Relaxed structures: PbSn

Films of PbSn were cut with (001), (100) or (110) faces. Each has the bulk's composition, and bare surfaces. Indices refer to the conventional cell of the ordered crystal (Pmma). On the cubic axes of the simpler crystal in which Pb and Sn aren't told apart, (001) is of the type {100}, (100) is of the type {110} and (110) is of the type {100}. The in-plane lattice was held at the bulk's, and all atoms relaxed.

The (001) surface of PbSn (Pmma), 13.4 Å film, relaxed in PBEsol (VASP):
8
Lattice="4.7491 0 0 0 4.7702 0 0 0 24.6494" pbc="T T F"
Pb 1.187 2.385 6.466
Sn 1.187 0 8.172
Sn 3.562 0 9.758
Pb 3.562 2.385 11.443
Pb 1.187 2.385 13.207
Sn 1.187 0 14.892
Sn 3.562 0 16.477
Pb 3.562 2.385 18.184

The (100) surface of PbSn (Pmma), 11.9 Å film, relaxed in PBEsol (VASP):
10
Lattice="4.7702 0 0 0 6.7176 0 0 0 22.4842" pbc="T T F"
Sn 0 4.006 6.201
Pb 2.385 5.423 7.143
Sn 0 2.808 8.802
Pb 2.385 1.09 8.885
Sn 0 4.264 11.242
Pb 2.385 5.941 11.242
Pb 2.385 1.09 13.599
Sn 0 2.808 13.682
Pb 2.385 5.423 15.341
Sn 0 4.006 16.284

The (110) surface of PbSn (Pmma), 11.8 Å film, relaxed in PBEsol (VASP):
14
Lattice="6.7176 0 0 0 6.7312 0 0 0 23.0812" pbc="T T F"
Pb 5.068 2.587 7.208
Pb 0.57 0.823 8.788
Pb 0.441 4.26 8.907
Sn 3.54 4.56 9.049
Sn 3.763 0.877 9.318
Sn 2.003 2.586 11.242
Sn 5.841 0.867 11.541
Pb 5.369 4.232 11.541
Sn 2.003 5.879 11.839
Sn 3.763 0.857 13.763
Sn 3.54 3.905 14.032
Pb 0.441 4.205 14.175
Pb 0.57 0.91 14.293
Pb 5.068 5.878 15.873
